Relaxed structures from a DFT study of Y on Hf's site in HfO2 (P21/c)

They can include metastable forms, forms that only their symmetry keeps from distorting, and reference structures, such as a clean host or a free molecule. Many lattices were held, and may come from another functional.

A supercell with the defect (23 Hf, 48 O and 1 Y atoms, charge -1), relaxed in r2SCAN:
72
Lattice="5.95 -5.1583 -5.2013 5.95 5.1583 -5.2013 9.3195 0 5.1823" pbc="T T T"
Y 12.789 0.181 -8.904
O 11.146 1.387 -7.851
O 11.646 -1.407 -7.67
O 8.41 0.829 -6.98
O 13.553 0.861 -6.876
Hf 10.162 -0.205 -6.733
Hf 15.249 -0.222 -6.72
Hf 7.281 -2.788 -6.282
Hf 7.257 2.363 -6.285
O 9.011 -1.717 -6.057
O 14.081 -1.748 -6.029
O 8.99 3.42 -6.024
O 10.801 1.23 -5.294
O 15.894 1.256 -5.309
O 6.139 3.827 -5.18
O 16.373 -1.251 -5.102
O 6.203 -1.243 -5.102
O 11.308 -1.247 -5.094
O 8.02 -3.317 -4.419
O 7.99 1.744 -4.383
O 13.071 1.763 -4.351
Hf 9.727 -2.352 -4.14
Hf 14.811 -2.373 -4.135
Hf 9.744 2.781 -4.124
Hf 14.812 2.797 -4.136
Hf 6.838 0.211 -3.69
Hf 11.931 0.214 -3.686
Hf 17.02 0.219 -3.697
O 18.748 -0.828 -3.47
O 8.587 -0.814 -3.436
O 13.656 -0.846 -3.439
O 8.693 4.286 -3.385
O 10.365 -3.818 -2.714
O 5.264 1.295 -2.722
O 10.36 1.33 -2.709
O 15.439 1.334 -2.723
O 5.797 -1.323 -2.503
O 10.867 -1.322 -2.495
O 15.947 -1.33 -2.515
O 10.936 3.819 -2.489
O 12.654 -4.307 -1.794
O 2.477 0.832 -1.775
O 7.567 0.848 -1.788
O 12.658 0.841 -1.786
Hf 4.209 -0.228 -1.529
Hf 9.293 -0.213 -1.53
Hf 14.385 -0.221 -1.535
Hf 6.408 -2.806 -1.083
Hf 11.499 -2.791 -1.093
Hf 6.398 2.351 -1.083
Hf 11.496 2.361 -1.096
O 8.133 -1.72 -0.825
O 13.21 -1.715 -0.835
O 13.187 3.433 -0.839
O 14.97 -3.864 -0.197
O 4.839 1.241 -0.117
O 9.923 1.245 -0.122
O 15.012 1.226 -0.126
O 5.343 -1.251 0.094
O 10.434 -1.245 0.088
O 12.227 -3.418 0.806
O 7.132 1.729 0.822
O 12.219 1.725 0.81
Hf 13.966 -2.375 1.061
Hf 13.941 2.781 1.055
Hf 5.967 0.208 1.519
Hf 11.066 0.205 1.503
O 12.796 -0.858 1.764
O 7.713 -0.832 1.761
O 9.512 1.323 2.456
O 10.01 -1.334 2.668
Hf 8.428 -0.218 3.659

A supercell with the defect (47 Hf, 96 O and 1 Y atoms, charge -1), relaxed in r2SCAN:
144
Lattice="-4.2297 10.3166 -5.1886 -4.2297 -10.3166 -5.1886 -6.8102 0 10.3962" pbc="T T T"
Y -7.574 0.181 -8.876
O -8.725 -1.407 -7.638
O -6.842 -4.308 -6.971
O -6.807 0.866 -6.851
Hf -10.209 -0.211 -6.695
Hf -8.013 -2.807 -6.263
Hf -8.008 2.353 -6.257
O -6.287 -1.741 -5.999
O -6.284 3.442 -5.996
O -4.531 -9.019 -5.366
O -4.477 -3.901 -5.299
O -9.576 1.239 -5.257
O -4.462 1.257 -5.282
O -4.486 6.381 -5.299
O -9.073 -1.251 -5.06
O -7.275 -3.435 -4.357
O -7.288 6.882 -4.373
O -7.295 1.76 -4.324
Hf -5.537 -7.533 -4.107
Hf -10.636 -2.362 -4.1
Hf -5.553 -2.364 -4.112
Hf -5.552 2.792 -4.108
Hf -5.568 7.938 -4.116
Hf -8.43 -4.951 -3.665
Hf -3.339 -4.94 -3.675
Hf -8.439 0.217 -3.659
Hf -3.346 0.22 -3.674
Hf -8.437 5.367 -3.67
Hf -3.343 5.368 -3.68
O -6.708 -6.014 -3.404
O -11.794 -0.847 -3.397
O -6.713 -0.843 -3.412
O -6.71 4.315 -3.408
O -9.994 -3.83 -2.698
O -4.915 -3.829 -2.704
O -10.006 1.332 -2.677
O -4.921 1.325 -2.699
O -4.915 6.45 -2.713
O -4.992 -8.933 -2.628
O -4.389 -6.472 -2.489
O -9.504 -1.332 -2.471
O -4.422 -1.331 -2.49
O -9.495 3.826 -2.482
O -4.414 3.816 -2.487
O -7.702 -4.322 -1.765
O -2.612 -4.3 -1.778
O -12.796 0.84 -1.756
O -7.712 0.835 -1.753
O -2.622 0.855 -1.787
O -7.704 6.004 -1.768
Hf -5.972 -5.383 -1.515
Hf -11.071 -0.218 -1.495
Hf -5.98 -0.214 -1.513
Hf -5.978 4.941 -1.517
Hf -8.858 -2.799 -1.073
Hf -3.788 -2.795 -1.084
Hf -8.865 2.362 -1.065
Hf -3.772 2.366 -1.074
Hf -8.859 7.526 -1.068
O -7.133 -6.901 -0.814
O -12.235 -1.731 -0.799
O -7.134 -1.742 -0.821
O -2.107 -1.708 -0.819
O -7.136 3.418 -0.818
O -2.07 3.451 -0.811
O -7.146 8.586 -0.801
O -10.413 -3.925 -0.105
O -5.351 -3.914 -0.105
O -10.426 1.245 -0.089
O -5.342 1.249 -0.105
O -10.426 6.413 -0.095
O -5.343 6.404 -0.105
O -9.924 -6.414 0.12
O -4.847 -6.406 0.112
O -9.924 -1.255 0.116
O -4.852 -1.247 0.111
O -9.912 3.92 0.112
O -4.846 3.911 0.112
O -8.132 -8.579 0.836
O -13.221 -3.432 0.829
O -8.135 -3.419 0.83
O -8.134 1.734 0.832
O -3.049 1.735 0.823
O -13.201 1.846 0.801
O -8.13 6.889 0.83
Hf -6.405 -7.527 1.09
Hf -11.475 -2.378 1.098
Hf -6.408 -2.363 1.084
Hf -11.493 2.805 1.081
Hf -6.409 2.79 1.083
Hf -9.286 -4.948 1.527
Hf -9.298 0.209 1.537
Hf -4.203 0.214 1.519
Hf -9.29 5.375 1.532
O -7.554 -5.991 1.769
O -12.528 -0.879 1.838
O -7.555 -0.837 1.775
O -2.487 -0.843 1.773
O -12.635 4.347 1.78
O -7.563 4.311 1.781
O -10.854 -3.834 2.503
O -5.763 -3.824 2.49
O -10.847 1.34 2.511
O -5.771 1.333 2.489
O -10.852 6.498 2.503
O -10.358 -6.481 2.714
O -10.276 -1.338 2.735
O -5.269 -1.334 2.707
O -10.352 3.838 2.723
O -5.269 3.824 2.71
O -10.353 8.991 2.694
O -8.551 -4.304 3.419
O -3.496 0.828 3.43
O -8.548 0.855 3.425
O -8.553 6.002 3.423
Hf -11.929 -5.373 3.693
Hf -6.823 -5.363 3.677
Hf -11.922 -0.22 3.702
Hf -6.831 -0.212 3.678
Hf -11.931 4.939 3.689
Hf -6.835 4.939 3.681
Hf -9.712 -7.942 4.128
Hf -9.711 -2.793 4.126
Hf -9.721 2.365 4.126
Hf -4.63 2.362 4.118
Hf -9.733 7.523 4.123
O -7.969 -6.873 4.345
O -7.982 -1.73 4.385
O -7.993 3.428 4.384
O -6.193 1.248 5.084
O -10.862 8.981 5.23
O -10.796 -6.389 5.307
O -10.794 -1.249 5.318
O -5.691 -1.245 5.301
O -10.783 3.899 5.316
O -8.986 -3.418 6.025
O -8.977 1.723 6.019
Hf -7.26 -2.359 6.279
Hf -7.261 2.792 6.282
Hf -5.062 0.214 6.715
O -8.434 -0.851 6.978
O -8.428 4.301 6.985
O -6.62 1.328 7.667
Hf -7.705 -0.218 8.872

A supercell with the defect (23 Hf, 48 O and 1 Y atoms, charge -1), relaxed in HSE06:
72
Lattice="5.9533 -5.1465 -5.1997 5.9533 5.1465 -5.1997 9.3196 0 5.1751" pbc="T T T"
Y 12.797 0.18 -8.902
O 11.16 1.38 -7.853
O 11.643 -1.4 -7.669
O 8.423 0.846 -6.996
O 13.571 0.878 -6.898
Hf 10.163 -0.203 -6.736
Hf 15.252 -0.221 -6.724
Hf 7.285 -2.782 -6.279
Hf 7.26 2.358 -6.282
O 9.002 -1.693 -6.039
O 14.074 -1.726 -6.014
O 8.981 3.43 -6.008
O 10.812 1.23 -5.298
O 15.906 1.256 -5.314
O 6.135 3.819 -5.177
O 16.369 -1.25 -5.103
O 6.198 -1.243 -5.098
O 11.303 -1.246 -5.094
O 8.036 -3.332 -4.439
O 8.003 1.722 -4.401
O 13.085 1.744 -4.369
Hf 14.812 -2.366 -4.14
Hf 9.726 -2.346 -4.144
Hf 9.744 2.775 -4.128
Hf 14.814 2.792 -4.142
Hf 6.841 0.211 -3.689
Hf 11.935 0.213 -3.688
Hf 17.024 0.219 -3.7
O 18.74 -0.842 -3.459
O 13.649 -0.859 -3.427
O 8.577 -0.83 -3.421
O 8.678 4.254 -3.369
O 10.376 -3.812 -2.72
O 5.273 1.292 -2.726
O 10.37 1.325 -2.715
O 15.449 1.33 -2.73
O 5.789 -1.318 -2.501
O 10.861 -1.316 -2.497
O 15.942 -1.324 -2.518
O 10.929 3.814 -2.491
O 12.666 -4.282 -1.814
O 2.489 0.848 -1.795
O 7.578 0.863 -1.807
O 12.669 0.854 -1.805
Hf 4.207 -0.227 -1.533
Hf 9.292 -0.212 -1.536
Hf 14.385 -0.221 -1.541
Hf 6.411 -2.8 -1.085
Hf 11.503 -2.784 -1.096
Hf 6.4 2.348 -1.085
Hf 11.499 2.356 -1.1
O 8.123 -1.699 -0.812
O 13.203 -1.697 -0.825
O 13.18 3.442 -0.83
O 14.981 -3.853 -0.205
O 4.848 1.241 -0.123
O 9.932 1.245 -0.13
O 15.022 1.225 -0.135
O 5.334 -1.249 0.094
O 10.427 -1.244 0.085
O 12.238 -3.426 0.784
O 7.143 1.71 0.801
O 12.23 1.707 0.787
Hf 13.94 2.776 1.046
Hf 13.966 -2.371 1.053
Hf 5.969 0.208 1.515
Hf 11.069 0.205 1.497
O 12.788 -0.87 1.771
O 7.703 -0.845 1.771
O 9.52 1.318 2.447
O 10.002 -1.328 2.663
Hf 8.427 -0.217 3.651

A supercell with the defect (23 Hf, 48 O and 1 Y atoms, charge -1), relaxed in PBEsol:
72
Lattice="5.9388 -5.1564 -5.1834 5.9388 5.1564 -5.1834 9.2859 0 5.1461" pbc="T T T"
Y 12.756 0.188 -8.876
O 11.119 1.385 -7.823
O 11.628 -1.405 -7.658
O 8.384 0.81 -6.94
O 13.51 0.84 -6.846
Hf 10.145 -0.211 -6.713
Hf 15.216 -0.225 -6.709
Hf 7.26 -2.792 -6.261
Hf 7.239 2.358 -6.264
O 8.999 -1.739 -6.056
O 14.056 -1.767 -6.038
O 8.981 3.398 -6.024
O 10.768 1.229 -5.276
O 15.846 1.254 -5.296
O 6.135 3.833 -5.167
O 6.195 -1.238 -5.096
O 11.284 -1.243 -5.094
O 16.337 -1.248 -5.106
O 7.985 -3.298 -4.389
O 7.962 1.764 -4.354
O 13.028 1.779 -4.332
Hf 14.776 -2.366 -4.136
Hf 9.705 -2.347 -4.134
Hf 9.725 2.788 -4.116
Hf 14.776 2.801 -4.136
Hf 6.818 0.218 -3.682
Hf 11.894 0.219 -3.684
Hf 16.969 0.224 -3.7
O 13.628 -0.827 -3.457
O 18.704 -0.81 -3.491
O 8.574 -0.794 -3.448
O 8.68 4.315 -3.405
O 10.332 -3.813 -2.706
O 5.246 1.299 -2.707
O 10.325 1.331 -2.701
O 15.391 1.336 -2.722
O 5.786 -1.326 -2.509
O 10.842 -1.324 -2.507
O 15.907 -1.332 -2.532
O 10.907 3.813 -2.501
O 12.608 -4.324 -1.786
O 2.461 0.813 -1.754
O 7.537 0.828 -1.773
O 12.614 0.825 -1.779
Hf 4.202 -0.233 -1.529
Hf 9.271 -0.219 -1.537
Hf 14.349 -0.225 -1.548
Hf 6.383 -2.81 -1.087
Hf 11.46 -2.795 -1.101
Hf 6.374 2.345 -1.087
Hf 11.456 2.354 -1.104
O 13.179 -1.731 -0.865
O 13.157 3.416 -0.867
O 8.117 -1.739 -0.849
O 14.919 -3.864 -0.207
O 4.818 1.239 -0.114
O 9.887 1.242 -0.126
O 14.962 1.227 -0.137
O 5.333 -1.247 0.077
O 10.407 -1.243 0.066
O 12.18 -3.399 0.803
O 7.1 1.747 0.823
O 12.172 1.743 0.806
Hf 13.929 -2.369 1.036
Hf 13.904 2.786 1.031
Hf 5.941 0.214 1.503
Hf 11.026 0.21 1.482
O 7.694 -0.814 1.726
O 12.763 -0.839 1.722
O 9.474 1.326 2.441
O 9.981 -1.336 2.635
Hf 8.403 -0.222 3.63
